Orthorhombic Mn6Fe2Co3Ge from first principles

This crystal was built from Mn6Co5Ge (Cmmm) by replacing 40% of the Co by Fe in an ordered pattern.

How was it computed?
We optimised the atoms and lattice with plane-wave PBEsol in VASP, keeping the symmetry. We then ran r2SCAN (VASP) on the result. For comparison we relaxed it with the machine-learned potential PET-OMat-S.

Computing times, on virtual CPUs of a shared Intel Xeon server
Method | k-points | One run
PBEsol (VASP) | 8×8×6 | 4 min on 16 CPUs
r2SCAN (VASP) | 8×8×6 | 41 min on 16 CPUs
PET-OMat-S | n/a | under 1 s on 1 CPU
One run is the wall time to compute the 12-atom cell from scratch, at fixed geometry with those k-points, plus any analysis of its bands, orbitals and charges, which differs between methods.

The formation energy's elemental references include antiferromagnetic fcc Mn. The density of states is a broadened average over interpolated bands, and can be 20% or more from the value at the Fermi level itself. The spins were started parallel, and another order may lie lower.

Where are the atoms?
data_Mn6Fe2Co3Ge
_symmetry_space_group_name_H-M 'Amm2'
_symmetry_Int_Tables_number 38
_cell_length_a 5.697
_cell_length_b 3.984
_cell_length_c 11.967
_cell_angle_alpha 90
_cell_angle_beta 90
_cell_angle_gamma 90
loop_
_atom_site_label
_atom_site_fract_x
_atom_site_fract_y
_atom_site_fract_z
Mn1 0.2415 0 0.9996
Mn2 0.245 0 0.3299
Mn3 0.2469 0 0.6706
Co1 0 0 0.5006
Co2 0 0 0.1651
Fe1 0 0 0.8343
Fe2 0.5 0 0.1645
Co3 0.5 0 0.8344
Ge1 0.5 0 0.5011

What does the calculation predict?
Property | PBEsol | PET-OMat-S | r2SCAN
Formation energy (eV/atom) | 0.014 | −0.032 | n/a
Spin moment per atom (μB) | 1.87 | n/a | 1.92
Volume per atom (Å³) | 11.32 | 11.96 | n/a
Bulk modulus (GPa) | n/a | 123 | n/a
Density of states within 0.4 eV of E_F (states/eV per atom) | 0.94 | n/a | 0.56

It has no band gap in PBEsol, and the states at the Fermi level are mainly Mn d.

What is known of its stability?
At 0 K, PET-OMat-S finds no imaginary vibration at the zone centre. Its PBEsol energy of mixing from Mn6Co5Ge and Mn6Fe5Ge in the Cmmm structure is +14 meV/atom.